LaPdPb2 (Cmcm)

This crystal was built from LaPdSn2 (Cmcm) by replacing Sn by Pb.

r2SCAN: meta-GGA DFT (our DFT code), gave the structure
HSE06: hybrid DFT (our DFT code), relaxed for itself
PBEsol: plane-wave DFT (our DFT code), relaxed for itself
HSE12+SOC: hybrid DFT (our DFT code), relaxed for itself

Computing times, on virtual CPUs of a shared AMD EPYC server
Method | k-points | One run
r2SCAN (our DFT code) | 8×8×8 | 2.4 min on 1 CPU
r2SCAN (GPAW) | 8×8×8 | not given
PBEsol (our DFT code) | 8×8×8 | 75 s on 1 CPU
r2SCAN+SOC (our DFT code) | 8×8×8 | 80 s on 4 CPUs
HSE06 (our DFT code) | 7×7×7 | 58 s on 12 CPUs
HSE12+SOC (our DFT code) | 7×7×7 | 5.3 min on 16 CPUs
One run is the wall time to compute the 8-atom cell from scratch, at fixed geometry with those k-points, plus any analysis of its bands, orbitals and charges, which differs between methods.

A machine-learned potential finds that this structure, once disturbed, distorts and gains at least 38 meV per atom. HSE06 tends to make a metal's bands too wide and its moments too large, so a GGA is often nearer to measurement. HSE12+SOC tends to make a metal's bands too wide and its moments too large, so a GGA is often nearer to measurement. HSE12 is a refit of the screened hybrid HSE06, with more exact exchange. The density of states is a broadened average over interpolated bands, and can be 20% or more from the value at the Fermi level itself. A review of the runs doubts the density of states from HSE06 (our DFT code) and HSE12+SOC (our DFT code), as the k-mesh, or the interpolation on it, may be too coarse.

Method | Formation energy (eV/atom) | Volume per atom (Å³) | Density of states at E_F (states/eV per atom) | Highest phonon at Γ (cm⁻¹)
r2SCAN | −0.624 | 27.46 | 0.42 | n/a
HSE06 | −0.679 | 27.09 | 0.39 | 181
PBEsol | −0.516 | 26.60 | 0.45 | 186
HSE12+SOC | n/a | 26.85 | 0.34 | n/a

It has no band gap in r2SCAN. It has none in HSE06 or HSE12+SOC either.

At 0 K, PBEsol finds it unstable, with imaginary vibration at the zone centre (down to 37i cm⁻¹).

The crystal is orthorhombic (Cmcm). Its primitive cell in extended XYZ format, in Å:
8
Lattice="4.5918 0 0 0 0 4.8444 2.2959 -9.8741 0" pbc="T T T"
Pd 2.296 -3.462 3.633
Pd 4.592 -6.412 1.211
Pb 2.296 -0.828 3.633
Pb 4.592 -9.046 1.211
Pb 4.592 -5.011 3.633
Pb 2.296 -4.863 1.211
La 2.296 -7.682 3.633
La 4.592 -2.192 1.211